Relaxed structures: Sn5MgO6

In Sn5MgO6 at 4 GPa, every Mg atom was replaced by Cu or Cd. Each began in the structure of Sn5MgO6, and the atoms and the lattice relaxed at 4 GPa within its symmetry.

Sn5CuO6 (P4mm), at 4 GPa, relaxed in r2SCAN+D3(BJ) (VASP):
{"group": "P4mm", "cell": {"a": 3.761, "c": 12.941}, "sites": [["Cu", "1b", 0.5, 0.5, 0.283], ["O", "2c", 0, 0.5, 0.009], ["O", "2c", 0, 0.5, 0.3138], ["O", "2c", 0, 0.5, 0.6628], ["Sn", "1a", 0, 0, 0.1006], ["Sn", "1a", 0, 0, 0.3999], ["Sn", "1a", 0, 0, 0.7508], ["Sn", "1b", 0.5, 0.5, 0.5728], ["Sn", "1b", 0.5, 0.5, 0.9217]]}

Sn5CuO6 (P4mm), at 4 GPa, relaxed in PBE+D3(BJ) (VASP):
{"group": "P4mm", "cell": {"a": 3.798, "c": 12.802}, "sites": [["Cu", "1b", 0.5, 0.5, 0.2803], ["O", "2c", 0, 0.5, 0.011], ["O", "2c", 0, 0.5, 0.311], ["O", "2c", 0, 0.5, 0.6623], ["Sn", "1a", 0, 0, 0.1048], ["Sn", "1a", 0, 0, 0.4002], ["Sn", "1a", 0, 0, 0.7526], ["Sn", "1b", 0.5, 0.5, 0.5711], ["Sn", "1b", 0.5, 0.5, 0.9225]]}

Sn5CdO6 (P4mm), at 4 GPa, relaxed in r2SCAN+D3(BJ) (VASP):
{"group": "P4mm", "cell": {"a": 3.752, "c": 13.32}, "sites": [["Cd", "1b", 0.5, 0.5, 0.2481], ["O", "2c", 0, 0.5, 0.0039], ["O", "2c", 0, 0.5, 0.3359], ["O", "2c", 0, 0.5, 0.6666], ["Sn", "1a", 0, 0, 0.0895], ["Sn", "1a", 0, 0, 0.4107], ["Sn", "1a", 0, 0, 0.7491], ["Sn", "1b", 0.5, 0.5, 0.5753], ["Sn", "1b", 0.5, 0.5, 0.9146]]}

Sn5CdO6 (P4mm), at 4 GPa, relaxed in PBE+D3(BJ) (VASP):
{"group": "P4mm", "cell": {"a": 3.79, "c": 13.233}, "sites": [["Cd", "1b", 0.5, 0.5, 0.2464], ["O", "2c", 0, 0.5, 0.0046], ["O", "2c", 0, 0.5, 0.3342], ["O", "2c", 0, 0.5, 0.6668], ["Sn", "1a", 0, 0, 0.0918], ["Sn", "1a", 0, 0, 0.4111], ["Sn", "1a", 0, 0, 0.7509], ["Sn", "1b", 0.5, 0.5, 0.5743], ["Sn", "1b", 0.5, 0.5, 0.9143]]}
